Relaxed structures: Na2PtS2

Films of Na2PtS2 with (100) faces were cut to different thicknesses. Each has the bulk's composition, and bare surfaces. The in-plane lattice was held at the bulk's, and all atoms relaxed.

Na2PtS2 (Cmc21), relaxed in r2SCAN:
{"group": "Cmc2_1", "cell": {"a": 3.56, "b": 10.369, "c": 10.842}, "sites": [["Na", "4a", 0, 0.0676, 0.9988], ["Na", "4a", 0, 0.3282, 0.7832], ["Pt", "4a", 0, 0.3647, 0.1216], ["S", "4a", 0, 0.0506, 0.7394], ["S", "4a", 0, 0.2198, 0.5032]]}

Na2PtS2 (Cmc21), relaxed in PBEsol:
{"group": "Cmc2_1", "cell": {"a": 3.552, "b": 10.351, "c": 10.803}, "sites": [["Na", "4a", 0, 0.0694, 0.9995], ["Na", "4a", 0, 0.3313, 0.7826], ["Pt", "4a", 0, 0.3641, 0.1216], ["S", "4a", 0, 0.0545, 0.7398], ["S", "4a", 0, 0.2171, 0.5029]]}

Na2PtS2 (Cmc21), relaxed in r2SCAN+rVV10:
{"group": "Cmc2_1", "cell": {"a": 3.551, "b": 10.286, "c": 10.749}, "sites": [["Na", "4a", 0, 0.0668, 0.9993], ["Na", "4a", 0, 0.3289, 0.7833], ["Pt", "4a", 0, 0.3638, 0.1214], ["S", "4a", 0, 0.0506, 0.7403], ["S", "4a", 0, 0.2213, 0.502]]}

The (100) surface of Na2PtS2 (Cmc21), 3.6 Å film, relaxed in r2SCAN:
20
Lattice="10.8453 0 0 0 10.3667 0 0 0 14.7762" pbc="T T F"
Na 4.833 4.764 6.205
Na 10.256 5.603 6.205
S 0.932 1.59 6.509
S 6.354 8.776 6.509
Na 7.216 1.169 6.709
S 8.013 3.87 6.655
S 2.59 6.496 6.655
Na 1.793 9.198 6.709
Pt 9.956 2.778 6.901
Pt 4.534 7.588 6.901
Pt 4.534 2.405 7.875
Pt 9.956 7.962 7.875
S 2.59 1.313 8.122
Na 1.793 4.015 8.067
Na 7.216 6.352 8.067
S 8.013 9.054 8.122
S 6.354 3.593 8.267
S 0.932 6.774 8.267
Na 10.256 0.419 8.571
Na 4.833 9.947 8.571

The (100) surface of Na2PtS2 (Cmc21), 3.6 Å film, relaxed in PBEsol:
20
Lattice="10.8029 0 0 0 10.3519 0 0 0 14.7762" pbc="T T F"
Na 4.809 4.761 6.215
Na 10.21 5.591 6.215
S 0.935 1.598 6.507
S 6.337 8.754 6.507
Na 7.183 1.155 6.696
S 7.981 3.845 6.665
S 2.58 6.507 6.665
Na 1.781 9.197 6.696
Pt 9.92 2.772 6.904
Pt 4.519 7.58 6.904
Pt 4.519 2.404 7.872
Pt 9.92 7.948 7.872
S 2.58 1.331 8.111
Na 1.781 4.021 8.081
Na 7.183 6.331 8.081
S 7.981 9.021 8.111
S 6.337 3.578 8.269
S 0.935 6.774 8.269
Na 10.21 0.415 8.561
Na 4.809 9.937 8.561

The (100) surface of Na2PtS2 (Cmc21), 3.6 Å film, relaxed in r2SCAN+rVV10:
20
Lattice="10.7456 0 0 0 10.2915 0 0 0 14.7762" pbc="T T F"
Na 4.819 4.703 6.195
Na 10.191 5.588 6.195
S 0.927 1.583 6.476
S 6.3 8.708 6.476
Na 7.146 1.172 6.698
S 7.917 3.876 6.664
S 2.544 6.415 6.664
Na 1.773 9.119 6.698
Pt 9.857 2.773 6.877
Pt 4.484 7.519 6.877
Pt 4.484 2.373 7.899
Pt 9.857 7.919 7.899
S 2.544 1.269 8.112
Na 1.773 3.974 8.079
Na 7.146 6.318 8.079
S 7.917 9.022 8.112
S 6.3 3.563 8.301
S 0.927 6.729 8.301
Na 10.191 0.442 8.581
Na 4.819 9.849 8.581

The (100) surface of Na2PtS2 (Cmc21), 5.3 Å film, relaxed in r2SCAN:
30
Lattice="10.8453 0 0 0 10.3667 0 0 0 16.5525" pbc="T T F"
Na 5.23 4.614 6.259
Na 10.652 5.753 6.259
Na 8.105 1.94 6.457
S 8.012 4.766 6.477
S 2.59 5.601 6.477
Na 2.682 8.427 6.457
S 10.679 3.056 6.658
S 5.256 7.311 6.658
Pt 4.284 1.431 6.835
Pt 9.707 8.936 6.835
S 2.913 0.36 8.276
Na 0.17 0.864 8.276
S 5.702 2.387 8.276
Na 2.173 3.478 8.276
Pt 9.268 3.975 8.276
Pt 3.846 6.391 8.276
Na 7.596 6.889 8.276
S 0.279 7.979 8.276
Na 5.593 9.503 8.276
S 8.335 10.007 8.276
Pt 4.284 1.431 9.718
Pt 9.707 8.936 9.718
S 10.679 3.056 9.894
S 5.256 7.311 9.894
Na 8.105 1.94 10.095
S 8.012 4.766 10.076
S 2.59 5.601 10.076
Na 2.682 8.427 10.095
Na 5.23 4.614 10.293
Na 10.652 5.753 10.293

The (100) surface of Na2PtS2 (Cmc21), 5.3 Å film, relaxed in PBEsol:
30
Lattice="10.8029 0 0 0 10.3519 0 0 0 16.5525" pbc="T T F"
Na 5.155 4.521 6.261
Na 10.557 5.831 6.261
Na 8.112 1.92 6.433
Na 2.711 8.432 6.433
S 7.94 4.734 6.467
S 2.539 5.618 6.467
S 10.631 3.149 6.67
S 5.229 7.203 6.67
Pt 4.305 1.388 6.839
Pt 9.707 8.964 6.839
S 2.91 0.362 8.276
Na 0.178 0.937 8.276
S 5.73 2.316 8.276
Na 2.184 3.496 8.276
Pt 9.195 4 8.276
Pt 3.794 6.352 8.276
Na 7.586 6.855 8.276
S 0.329 8.036 8.276
Na 5.58 9.415 8.276
S 8.311 9.99 8.276
Pt 4.305 1.388 9.713
Pt 9.707 8.964 9.713
S 10.631 3.149 9.882
S 5.229 7.203 9.882
Na 8.112 1.92 10.119
S 7.94 4.734 10.086
S 2.539 5.618 10.086
Na 2.711 8.432 10.119
Na 5.155 4.521 10.292
Na 10.557 5.831 10.292

The (100) surface of Na2PtS2 (Cmc21), 5.3 Å film, relaxed in r2SCAN+rVV10:
30
Lattice="10.7456 0 0 0 10.2915 0 0 0 16.5525" pbc="T T F"
Na 5.165 4.562 6.244
Na 10.538 5.729 6.244
Na 8.028 1.916 6.448
Na 2.655 8.375 6.448
S 7.928 4.732 6.478
S 2.555 5.559 6.478
S 10.598 3.042 6.652
S 5.225 7.249 6.652
Pt 4.246 1.423 6.835
Pt 9.619 8.869 6.835
S 2.879 0.346 8.276
Na 0.162 0.864 8.276
S 5.66 2.381 8.276
Na 2.173 3.445 8.276
Pt 9.189 3.947 8.276
Pt 3.816 6.344 8.276
Na 7.546 6.847 8.276
S 0.287 7.91 8.276
Na 5.535 9.427 8.276
S 8.252 9.945 8.276
Pt 4.246 1.423 9.717
Pt 9.619 8.869 9.717
S 10.598 3.042 9.9
S 5.225 7.249 9.9
Na 8.028 1.916 10.104
S 7.928 4.732 10.074
S 2.555 5.559 10.074
Na 2.655 8.375 10.104
Na 5.165 4.562 10.309
Na 10.538 5.729 10.309
